Relaxed structures: VWN2

In VWN2, one V atom in 8 was replaced by Ti or Nb. All runs used one cell of 32 atoms, in which the atoms and the lattice relaxed.

Ti substituting for V in VWN2 (Pmm2), 1 in 8, relaxed in PBEsol:
{"group": "Fmm2", "cell": {"a": 10.974, "b": 11.218, "c": 9.663}, "sites": [["N", "8d", 0.1249, 0, 0.8366], ["N", "8d", 0.1261, 0, 0.335], ["N", "16e", 0.1252, 0.1249, 0.0802], ["N", "16e", 0.1253, 0.2497, 0.3371], ["N", "16e", 0.1258, 0.126, 0.5816], ["Ti", "4a", 0, 0, 0.5011], ["V", "4a", 0, 0, 0.0016], ["V", "8b", 0.25, 0.25, 0.0014], ["V", "8c", 0, 0.2488, 0.0015], ["V", "8d", 0.2493, 0, 0.0013], ["W", "8c", 0, 0.1254, 0.2467], ["W", "8c", 0, 0.1258, 0.7491], ["W", "16e", 0.25, 0.1254, 0.748]]}

Nb substituting for V in VWN2 (Pmm2), 1 in 8, relaxed in PBEsol:
{"group": "Fmm2", "cell": {"a": 11.021, "b": 11.244, "c": 9.698}, "sites": [["N", "8d", 0.125, 0, 0.8367], ["N", "8d", 0.1271, 0, 0.3325], ["N", "16e", 0.1251, 0.1248, 0.0801], ["N", "16e", 0.1255, 0.2498, 0.337], ["N", "16e", 0.1268, 0.1277, 0.5825], ["Nb", "4a", 0, 0, 0.5012], ["V", "4a", 0, 0, 0.0017], ["V", "8b", 0.25, 0.25, 0.0013], ["V", "8c", 0, 0.2481, 0.0017], ["V", "8d", 0.2472, 0, 0.0016], ["W", "8c", 0, 0.1259, 0.2452], ["W", "8c", 0, 0.1264, 0.7507], ["W", "16e", 0.25, 0.1256, 0.2481]]}
